Relaxed structures: IrO2

In IrO2, every Ir atom was replaced by Ge or W. Each began in the structure of IrO2, and the atoms and the lattice relaxed within its symmetry.

IrO2 (P42/mnm), relaxed in rev-vdW-DF2 (CP2K):
{"group": "P4_2/mnm", "cell": {"a": 4.496, "c": 3.175}, "sites": [["Ir", "2a", 0, 0, 0], ["O", "4f", 0.1913, 0.8087, 0.5]]}

GeO2 (P42/mnm), relaxed in LAK (VASP):
{"group": "P4_2/mnm", "cell": {"a": 4.429, "c": 2.892}, "sites": [["Ge", "2a", 0, 0, 0], ["O", "4f", 0.1938, 0.8062, 0.5]]}

GeO2 (P42/mnm), relaxed in rev-vdW-DF2 (CP2K):
{"group": "P4_2/mnm", "cell": {"a": 4.48, "c": 2.927}, "sites": [["Ge", "2a", 0, 0, 0], ["O", "4f", 0.1928, 0.8072, 0.5]]}

WO2 (P42/mnm), relaxed in LAK (VASP):
{"group": "P4_2/mnm", "cell": {"a": 5.019, "c": 2.711}, "sites": [["O", "4f", 0.2208, 0.7792, 0.5], ["W", "2a", 0, 0, 0]]}

WO2 (P42/mnm), relaxed in rev-vdW-DF2 (CP2K):
{"group": "P4_2/mnm", "cell": {"a": 4.957, "c": 2.693}, "sites": [["O", "4f", 0.2195, 0.7805, 0.5], ["W", "2a", 0, 0, 0]]}

WO2 (P42/mnm), held on the lattice of IrO2, relaxed in r2SCAN (VASP):
{"group": "P4_2/mnm", "cell": {"a": 4.507, "c": 3.178}, "sites": [["O", "4f", 0.1975, 0.8025, 0.5], ["W", "2a", 0, 0, 0]]}

WO2 (P42/mnm), held on the lattice of IrO2, relaxed in PBEsol (VASP):
{"group": "P4_2/mnm", "cell": {"a": 4.485, "c": 3.165}, "sites": [["O", "4f", 0.1969, 0.8031, 0.5], ["W", "2a", 0, 0, 0]]}

WO2 (P42/mnm), held on the lattice of IrO2, relaxed in LAK (VASP):
{"group": "P4_2/mnm", "cell": {"a": 4.548, "c": 3.206}, "sites": [["O", "4f", 0.1984, 0.8016, 0.5], ["W", "2a", 0, 0, 0]]}

WO2 (P42/mnm), held on the lattice of IrO2, relaxed in rev-vdW-DF2 (CP2K):
{"group": "P4_2/mnm", "cell": {"a": 4.495, "c": 3.175}, "sites": [["O", "4f", 0.1972, 0.8028, 0.5], ["W", "2a", 0, 0, 0]]}
